Crystal record: NbMoC2 (P-3m1)

The starting structure is that of MoN (P6_3/mmc), with half of the Mo replaced by Nb and N replaced by C in one ordered arrangement.

r2SCAN: meta-GGA DFT (VASP), gave the structure
PET-MAD-S 1.6: machine-learned potential, relaxed for itself

Computing times, on virtual CPUs of a shared AMD EPYC server
Method | k-points | One run
r2SCAN (VASP) | 13×13×6 | not given
r2SCAN (GPAW) | 13×13×6 | 60 s on 4 CPUs
TPSS (Quantum ESPRESSO) | 13×13×6 | not given
PET-MAD-S 1.6 | n/a | under 1 s on 1 CPU
One run is the wall time to compute the 4-atom cell from scratch, at fixed geometry with those k-points, plus any analysis of its bands, orbitals and charges, which differs between methods.

The formation energy's elemental references include diamond-cubic C. The density of states is a broadened average over interpolated bands, and can be 20% or more from the value at the Fermi level itself. The k-mesh alone can make changes of about 3% in the density of states, so its trend here is hardly resolved.

The crystal is trigonal (P-3m1). Its primitive cell in fractional coordinates:
a, b, c = 3.016, 3.016, 5.665 Å; α, β, γ = 90°, 90°, 120°
C 0.6667 0.3333 0.2587
C 0.3333 0.6667 0.7413
Nb 0 0 0
Mo 0 0 0.5

At 0 K, PBEsol in the program GPAW finds no imaginary vibration at the zone centre, though PET-MAD-S 1.6 finds it unstable, with imaginary vibration in a supercell of 32 atoms (down to 66i cm⁻¹).

Method | Formation energy (eV/atom) | Bulk modulus (GPa) | Density of states within 0.4 eV of E_F (states/eV per atom)
r2SCAN | −0.108 | n/a | 0.60
PET-MAD-S 1.6 | −0.130 | 277 | n/a